Relaxed structures: La2Y2N3F3

The amount of Sr in La2Y2N3F3 was varied, by putting it in place of one La atom (next to 4 F and 3 N) in cells of 40 and 20 atoms. In each cell the atoms and the lattice relaxed.

La2Y2N3F3 (Pm), relaxed in PBEsol (Quantum ESPRESSO):
{"group": "Pm", "cell": {"a": 6.052, "b": 3.737, "c": 6.996, "beta": 91.65}, "sites": [["F", "1a", 0.3588, 0, 0.3708], ["F", "1a", 0.7566, 0, 0.6451], ["F", "1b", 0.004, 0.5, 0.4492], ["La", "1a", 0.1952, 0, 0.6915], ["La", "1b", 0.2366, 0.5, 0.1412], ["N", "1a", 0.9785, 0, 0.0114], ["N", "1b", 0.3641, 0.5, 0.8182], ["N", "1b", 0.6253, 0.5, 0.1786], ["Y", "1a", 0.7472, 0, 0.3045], ["Y", "1b", 0.7336, 0.5, 0.8895]]}

Sr substituting for La (next to 4 F and 3 N) in La2Y2N3F3 (Pm), 12.5% Sr, spin-polarized, relaxed in PBEsol (Quantum ESPRESSO):
40
Lattice="-5.9246 0 6.8919 6.1787 0 7.1205 -6.0517 7.463 -0.1143" pbc="T T T"
Y -1.595 1.842 0.741
N -3.804 5.497 1.158
La -4.81 3.74 2.096
Sr 1.25 0 2.297
F -1.399 0 2.441
F -1.402 3.706 2.46
F -5.942 5.593 3.766
F 0.11 1.87 3.88
F -3.799 3.706 4.342
F 2.249 0 4.486
Y -1.416 0 4.833
Y -1.433 3.726 4.855
N -8.211 5.613 5.601
N -2.16 1.85 5.715
N -2.193 5.581 5.717
La -4.515 5.591 5.929
La -4.505 1.847 5.951
La 1.536 1.872 6.043
N -6.089 3.717 6.767
N 0.004 0 6.887
N 5.948 0 6.913
N -0.038 3.746 6.881
Y -7.538 5.58 7.65
Y -1.468 5.621 7.747
Y -1.487 1.883 7.764
N -3.677 1.966 8.164
N -3.701 5.614 8.203
N 2.351 1.849 8.317
La -4.683 3.723 9.102
La 1.346 0 9.21
F -1.297 0 9.434
F -1.275 3.757 9.466
F -5.85 5.617 10.768
F 0.202 1.846 10.883
F -3.672 3.757 11.348
F 2.403 0 11.436
Y -1.33 0 11.853
Y -1.306 3.737 11.861
N -2.065 1.882 12.724
La -4.378 5.616 12.957

Sr substituting for La (next to 4 F and 3 N) in La2Y2N3F3 (Pm), 25% Sr, spin-polarized, relaxed in PBEsol (Quantum ESPRESSO):
20
Lattice="-6.0545 -3.7287 -0.1343 6.0545 -3.7287 0.1343 0.1501 3.7287 7.0108" pbc="T T T"
Y -1.614 -5.619 0.757
Y -1.614 -1.838 0.757
N -3.799 -1.786 1.144
N 2.255 -1.942 1.278
La 1.264 -3.729 2.22
Sr 1.256 0 2.32
F -1.395 -3.729 2.429
F -1.378 0 2.436
F 0.099 -1.855 3.897
F 0.099 1.855 3.897
F 2.29 -3.729 4.452
F 2.275 0 4.507
Y -1.439 -3.729 4.843
Y -1.401 0 4.839
N -2.164 -1.847 5.718
N 3.89 -1.882 5.853
La 1.56 -1.875 6.068
La 1.56 1.875 6.068
N -0.004 0 6.848
N 5.967 0 6.92
